Relaxed structures: Ga6Al2NP7

One point defect at a time was put into Ga6Al2NP7: P vacancy (site 5 of 7); Ga vacancy (site 4 of 6); Ga vacancy (site 6 of 6). The perfect cell has 32 atoms. Its lattice was held, and the atoms relaxed.

Ga6Al2NP7 (Pm), relaxed in r2SCAN+D4:
{"group": "Pm", "cell": {"a": 9.203, "b": 3.772, "c": 9.219, "beta": 109.86}, "sites": [["Al", "1a", 0.7472, 0, 0.2599], ["Al", "1b", 0.1166, 0.5, 0.3659], ["Ga", "1a", 0.2612, 0, 0.7484], ["Ga", "1a", 0.5026, 0, 0.5016], ["Ga", "1a", 0.9714, 0, 0.9707], ["Ga", "1b", 0.3645, 0.5, 0.117], ["Ga", "1b", 0.6596, 0.5, 0.8789], ["Ga", "1b", 0.8795, 0.5, 0.6612], ["N", "1b", 0.8746, 0.5, 0.875], ["P", "1a", 0.2333, 0, 0.9889], ["P", "1a", 0.519, 0, 0.7579], ["P", "1a", 0.7601, 0, 0.5196], ["P", "1a", 0.9892, 0, 0.2321], ["P", "1b", 0.1249, 0.5, 0.625], ["P", "1b", 0.3733, 0.5, 0.3734], ["P", "1b", 0.6229, 0.5, 0.1244]]}

A neutral P vacancy (site 5 of 7) in Ga6Al2NP7 (Pm), 32-atom cell, spin-polarized, relaxed in r2SCAN:
31
Lattice="0 -7.5709 0 9.2342 0 -0.03 -3.1064 -3.7854 8.7197" pbc="T T T"
Ga 3.081 -5.696 0.97
P 5.418 -5.677 1.035
Ga 3.081 -1.875 0.97
P 5.418 -1.894 1.035
P 8.406 -7.571 2.015
P 8.508 -3.785 2.005
Al 6.174 -3.785 2.201
Al 6.081 -7.571 2.271
Al -0.072 -5.7 3.246
P 2.282 -5.654 3.187
Al -0.072 -1.871 3.246
P 2.282 -1.917 3.187
Ga 3.028 -7.571 4.346
Ga 3.104 -3.785 4.328
P 5.428 -3.785 4.441
P 5.354 -7.571 4.529
P -0.794 -9.395 5.549
P -0.794 -5.747 5.549
Ga 6.062 -9.488 5.725
Ga 6.062 -5.654 5.725
Ga 0.048 -3.785 6.492
P 2.4 -3.785 6.543
P 2.366 -7.571 6.62
Ga -0.065 -7.571 6.945
N 5.342 -9.573 7.57
Ga 3.365 -9.48 7.588
Ga 3.365 -5.661 7.588
N 5.342 -5.569 7.57
Ga 6.071 -7.571 8.321
Ga 5.891 -3.785 8.406
P -0.94 -3.785 8.598

A neutral P vacancy (site 5 of 7) in Ga6Al2NP7 (Pm), 32-atom cell, spin-polarized, relaxed in PBEsol:
31
Lattice="0 -7.556 0 9.2155 0 -0.0321 -3.1021 -3.778 8.6986" pbc="T T T"
Ga 3.061 -5.656 0.939
Ga 3.061 -1.9 0.939
P 5.4 -5.662 1.021
P 5.4 -1.894 1.021
P 8.379 -7.556 2
P -0.715 -3.778 2.026
Al 6.164 -3.778 2.194
Al 6.051 -7.556 2.263
Al -0.077 -5.694 3.246
P 2.279 -5.638 3.166
Al -0.077 -1.863 3.246
P 2.279 -1.918 3.166
Ga 3.013 -7.556 4.322
Ga 3.1 -3.778 4.314
P 5.426 -3.778 4.436
P 5.337 -7.556 4.524
P -0.787 -9.361 5.55
P -0.787 -5.751 5.55
Ga 6.058 -9.465 5.713
Ga 6.058 -5.647 5.713
Ga 0.05 -3.778 6.472
P 2.402 -3.778 6.528
P 2.352 -7.556 6.6
Ga -0.065 -7.556 6.982
Ga 3.363 -9.456 7.567
N 5.342 -9.539 7.56
Ga 3.363 -5.656 7.567
N 5.342 -5.573 7.56
Ga 6.037 -7.556 8.294
Ga 5.88 -3.778 8.382
P -0.943 -3.778 8.574

A neutral P vacancy (site 5 of 7) in Ga6Al2NP7 (Pm), 32-atom cell, spin-polarized, relaxed in r2SCAN+D4:
31
Lattice="0 -7.5447 0 9.2033 0 -0.0341 -3.0999 -3.7724 8.6819" pbc="T T T"
Ga 3.064 -5.656 0.947
Ga 3.064 -1.888 0.947
P 5.395 -5.655 1.024
P 5.395 -1.89 1.024
P 8.372 -7.545 2.001
P -0.721 -3.772 2.024
Al 6.154 -3.772 2.189
Al 6.053 -7.545 2.256
Al -0.073 -5.682 3.235
P 2.274 -5.631 3.163
Al -0.073 -1.862 3.235
P 2.274 -1.914 3.163
Ga 3.013 -7.545 4.317
Ga 3.093 -3.772 4.306
P 5.412 -3.772 4.423
P 5.332 -7.545 4.507
P -0.789 -9.355 5.531
P -0.789 -5.734 5.531
Ga 6.045 -9.452 5.698
Ga 6.045 -5.638 5.698
Ga 0.047 -3.772 6.461
P 2.393 -3.772 6.514
P 2.349 -7.545 6.585
Ga -0.071 -7.545 6.946
N 5.326 -9.53 7.54
N 5.326 -5.559 7.54
Ga 3.351 -9.443 7.553
Ga 3.351 -5.646 7.553
Ga 6.041 -7.545 8.281
Ga 5.87 -3.772 8.368
P -0.941 -3.772 8.559

A neutral Ga vacancy (site 4 of 6) in Ga6Al2NP7 (Pm), 32-atom cell, spin-polarized, relaxed in r2SCAN (doubtful: the result may have an error that comes from the set-up or the analysis):
31
Lattice="0 -7.5709 0 9.2342 0 -0.03 -3.1064 -3.7854 8.7197" pbc="T T T"
Ga 3.008 -5.678 0.961
Ga 2.965 -1.893 1.015
P 5.372 -5.678 1.061
P 5.316 -1.893 1.111
P 8.409 -7.58 1.983
P 8.409 -3.776 1.983
Al 6.073 -7.566 2.291
Al 6.073 -3.79 2.291
Al -0.025 -5.678 3.101
P 2.331 -5.678 3.22
Al -0.036 -1.893 3.179
P 2.326 -1.893 3.272
Ga 3.188 -7.546 4.348
Ga 3.188 -3.81 4.348
P 5.51 -7.435 4.572
P 5.51 -3.922 4.572
P -0.696 -5.678 5.335
P -0.808 -9.464 5.42
Ga 6.03 -9.464 5.69
Ga 0.061 -7.575 6.476
Ga 0.061 -3.782 6.476
P 2.43 -7.563 6.562
P 2.43 -3.793 6.562
Ga 3.337 -9.464 7.628
N 5.334 -9.464 7.578
Ga 3.261 -5.678 7.692
N 5.2 -5.678 7.943
Ga 5.925 -7.581 8.415
Ga 5.925 -3.775 8.415
P -0.938 -7.562 8.584
P -0.938 -3.795 8.584

A neutral Ga vacancy (site 4 of 6) in Ga6Al2NP7 (Pm), 32-atom cell, spin-polarized, relaxed in PBEsol (doubtful):
31
Lattice="0 -7.556 0 9.2155 0 -0.0321 -3.1021 -3.778 8.6986" pbc="T T T"
Ga 2.997 -5.667 0.947
P 5.364 -5.667 1.048
Ga 2.968 -1.889 1.012
P 5.313 -1.889 1.108
P 8.425 -7.55 1.973
P 8.425 -3.784 1.973
Al 6.094 -7.549 2.285
Al 6.094 -3.785 2.285
Al -0.03 -5.667 3.173
P 2.343 -5.667 3.218
Al -0.033 -1.889 3.18
P 2.351 -1.889 3.284
Ga 3.214 -7.518 4.354
Ga 3.214 -3.816 4.354
P 5.554 -7.384 4.583
P 5.554 -3.95 4.583
P -0.971 -5.667 5.314
P -0.807 -9.445 5.421
Ga 6.02 -9.445 5.698
Ga 0.022 -7.498 6.432
Ga 0.022 -3.836 6.432
P 2.396 -7.533 6.544
P 2.396 -3.801 6.544
Ga 3.332 -9.445 7.599
N 5.312 -9.445 7.554
Ga 3.313 -5.667 7.667
N 5.205 -5.667 7.857
Ga 5.896 -7.474 8.359
Ga 5.896 -3.86 8.359
P -0.945 -7.542 8.562
P -0.945 -3.792 8.562

A neutral Ga vacancy (site 4 of 6) in Ga6Al2NP7 (Pm), 32-atom cell, spin-polarized, relaxed in r2SCAN+D4 (doubtful: the result may have an error that comes from the set-up or the analysis):
31
Lattice="0 -7.5447 0 9.2033 0 -0.0341 -3.0999 -3.7724 8.6819" pbc="T T T"
Ga 2.996 -5.659 0.953
Ga 2.954 -1.886 1.009
P 5.352 -5.659 1.057
P 5.297 -1.886 1.111
P 8.383 -7.555 1.963
P 8.383 -3.762 1.963
Al 6.055 -7.538 2.286
Al 6.055 -3.779 2.286
Al -0.028 -5.659 3.087
P 2.322 -5.659 3.205
Al -0.032 -1.886 3.162
P 2.326 -1.886 3.262
Ga 3.183 -7.515 4.331
Ga 3.183 -3.802 4.331
P 5.501 -7.394 4.565
P 5.501 -3.924 4.565
P -0.73 -5.659 5.306
P -0.807 -9.431 5.392
Ga 6.008 -9.431 5.66
Ga 0.054 -7.542 6.442
Ga 0.054 -3.775 6.442
P 2.415 -7.535 6.534
P 2.415 -3.782 6.534
N 5.312 -9.431 7.54
Ga 3.32 -9.431 7.595
Ga 3.247 -5.659 7.66
N 5.182 -5.659 7.893
Ga 5.9 -7.554 8.362
Ga 5.9 -3.763 8.362
P -0.941 -7.535 8.544
P -0.941 -3.782 8.544

A neutral Ga vacancy (site 6 of 6) in Ga6Al2NP7 (Pm), 32-atom cell, relaxed in r2SCAN (doubtful: the result may have an error that comes from the set-up or the analysis):
31
Lattice="0 -7.5709 0 9.2342 0 -0.03 -3.1064 -3.7854 8.7197" pbc="T T T"
P 5.293 -1.893 0.904
Ga 3.023 -5.678 1.016
Ga 2.977 -1.893 1.043
P 5.381 -5.678 1.098
P 8.401 -7.593 1.968
P 8.401 -3.764 1.968
Al 6.063 -7.637 2.174
Al 6.063 -3.719 2.174
Al -0.068 -5.678 3.128
Al -0.08 -1.893 3.2
P 2.29 -5.678 3.258
P 2.279 -1.893 3.321
Ga 3.06 -7.54 4.445
Ga 3.06 -3.816 4.445
P 5.396 -7.577 4.472
P 5.396 -3.78 4.472
P -0.726 -5.678 5.4
P -0.831 -9.464 5.461
Ga 6.017 -9.464 5.74
Ga 6.117 -5.678 5.695
Ga 0.072 -7.578 6.539
Ga 0.072 -3.778 6.539
P 2.408 -7.569 6.692
P 2.408 -3.787 6.692
N 5.684 -5.678 7.547
N 5.354 -9.464 7.597
Ga 3.385 -9.464 7.703
Ga 5.944 -7.462 8.391
Ga 5.944 -3.895 8.391
P -0.923 -7.578 8.649
P -0.923 -3.778 8.649

A neutral Ga vacancy (site 6 of 6) in Ga6Al2NP7 (Pm), 32-atom cell, relaxed in PBEsol (doubtful: the result may have an error that comes from the set-up or the analysis):
31
Lattice="0 -7.556 0 9.2155 0 -0.0321 -3.1021 -3.778 8.6986" pbc="T T T"
P 5.286 -1.889 0.825
Ga 3.002 -5.667 1.008
P 5.358 -5.667 1.063
Ga 2.97 -1.889 1.062
P 8.375 -7.58 1.947
P 8.375 -3.754 1.947
Al 6.03 -7.632 2.149
Al 6.03 -3.702 2.149
Al -0.08 -5.667 3.115
Al -0.081 -1.889 3.194
P 2.283 -5.667 3.257
P 2.279 -1.889 3.35
P 5.385 -7.565 4.453
Ga 3.042 -7.515 4.476
Ga 3.042 -3.819 4.476
P 5.385 -3.769 4.453
P -0.722 -5.667 5.392
P -0.798 -9.445 5.467
Ga 6.025 -9.445 5.725
Ga 6.107 -5.667 5.667
Ga 0.119 -7.552 6.53
Ga 0.119 -3.782 6.53
P 2.455 -7.399 6.753
P 2.455 -3.935 6.753
N 5.659 -5.667 7.516
Ga 3.327 -9.445 7.607
N 5.324 -9.445 7.566
Ga 5.902 -7.468 8.348
Ga 5.902 -3.866 8.348
P -0.937 -7.555 8.623
P -0.937 -3.779 8.623

A neutral Ga vacancy (site 6 of 6) in Ga6Al2NP7 (Pm), 32-atom cell, relaxed in r2SCAN+D4 (doubtful: the result may have an error that comes from the set-up or the analysis):
31
Lattice="0 -7.5447 0 9.2033 0 -0.0341 -3.0999 -3.7724 8.6819" pbc="T T T"
P 5.272 -1.886 0.869
Ga 3.006 -5.659 1.008
Ga 2.961 -1.886 1.042
P 5.356 -5.659 1.083
P 8.37 -7.568 1.95
P 8.37 -3.75 1.95
Al 6.039 -7.613 2.153
Al 6.039 -3.704 2.153
Al -0.072 -5.659 3.112
P 2.279 -5.659 3.245
Al -0.078 -1.886 3.186
P 2.274 -1.886 3.32
P 5.379 -7.553 4.444
Ga 3.049 -7.507 4.438
Ga 3.049 -3.81 4.438
P 5.379 -3.764 4.444
P -0.816 -9.431 5.442
P -0.725 -5.659 5.377
Ga 6.005 -9.431 5.711
Ga 6.097 -5.659 5.659
Ga 0.084 -7.547 6.515
Ga 0.084 -3.77 6.515
P 2.414 -7.498 6.69
P 2.414 -3.819 6.69
N 5.647 -5.659 7.504
N 5.33 -9.431 7.558
Ga 3.358 -9.431 7.65
Ga 5.908 -7.442 8.342
Ga 5.908 -3.876 8.342
P -0.933 -7.551 8.61
P -0.933 -3.767 8.61
